Relaxed structures: Rb2KCrF6

Films of Rb2KCrF6 with (110) faces were cut to different thicknesses. Each has the bulk's composition, and bare surfaces. The in-plane lattice was held at the bulk's, and all atoms relaxed.

The (110) surface of Rb2KCrF6 (Fm-3m), 6.3 Å film, spin-polarized, relaxed in PBE (Quantum ESPRESSO):
20
Lattice="6.3389 0 0 0 8.9645 0 0 0 18.9094" pbc="T T F"
F 1.744 4.482 6.908
F 4.595 4.482 6.908
K 3.169 0 7.562
Rb 0 2.591 8.035
Rb 0 6.373 8.035
F 3.169 2.525 8.15
F 3.169 6.44 8.15
Cr 3.169 4.482 8.158
F 1.352 0 9.295
F 4.987 0 9.295
F 1.817 4.482 9.614
F 4.521 4.482 9.614
Cr 0 0 10.751
F 0 1.957 10.76
F 0 7.007 10.76
Rb 3.169 1.891 10.874
Rb 3.169 7.073 10.874
K 0 4.482 11.348
F 1.426 0 12.001
F 4.913 0 12.001

The (110) surface of Rb2KCrF6 (Fm-3m), 9.5 Å film, spin-polarized, relaxed in PBE (Quantum ESPRESSO):
30
Lattice="6.3389 0 0 0 8.9645 0 0 0 22.0802" pbc="T T F"
F 1.727 4.482 6.666
F 4.612 4.482 6.666
K 3.169 0 7.886
Rb 0 2.619 7.9
Cr 3.169 4.482 7.898
Rb 0 6.345 7.9
F 3.169 2.523 7.971
F 3.169 6.441 7.971
F 1.797 4.482 9.31
F 4.542 4.482 9.31
F 1.358 0 9.644
F 4.981 0 9.644
Cr 0 0 11.04
F 0 1.931 11.04
Rb 3.169 2.292 11.04
K 0 4.482 11.04
Rb 3.169 6.672 11.04
F 0 7.034 11.04
F 1.358 0 12.436
F 4.981 0 12.436
F 1.797 4.482 12.771
F 4.542 4.482 12.771
F 3.169 2.523 14.109
F 3.169 6.441 14.109
K 3.169 0 14.194
Rb 0 2.619 14.18
Cr 3.169 4.482 14.182
Rb 0 6.345 14.18
F 1.727 4.482 15.414
F 4.612 4.482 15.414

The (110) surface of Rb2KCrF6 (Fm-3m), 12.7 Å film, spin-polarized, relaxed in PBE (Quantum ESPRESSO):
40
Lattice="6.3389 0 0 0 8.9645 0 0 0 25.2511" pbc="T T F"
F 1.736 4.482 6.768
F 4.602 4.482 6.768
K 3.169 0 7.675
Rb 0 2.614 7.987
Cr 3.169 4.482 8.006
Rb 0 6.35 7.987
F 3.169 2.524 8.058
F 3.169 6.44 8.058
F 1.348 0 9.408
F 4.991 0 9.408
F 1.803 4.482 9.44
F 4.536 4.482 9.44
Cr 0 0 10.812
F 0 1.936 10.838
F 0 7.029 10.838
Rb 3.169 2.236 10.937
Rb 3.169 6.729 10.937
K 0 4.482 11.261
F 1.385 0 12.163
F 4.954 0 12.163
F 1.785 4.482 13.088
F 4.554 4.482 13.088
K 3.169 0 13.991
Rb 0 2.247 14.315
Rb 0 6.718 14.315
F 3.169 2.546 14.413
Cr 3.169 4.482 14.44
F 3.169 6.418 14.413
F 1.366 0 15.811
F 4.973 0 15.811
F 1.822 4.482 15.843
F 4.517 4.482 15.843
Cr 0 0 17.245
F 0 1.958 17.193
F 0 7.007 17.193
Rb 3.169 1.868 17.264
Rb 3.169 7.096 17.264
K 0 4.482 17.576
F 1.433 0 18.483
F 4.906 0 18.483
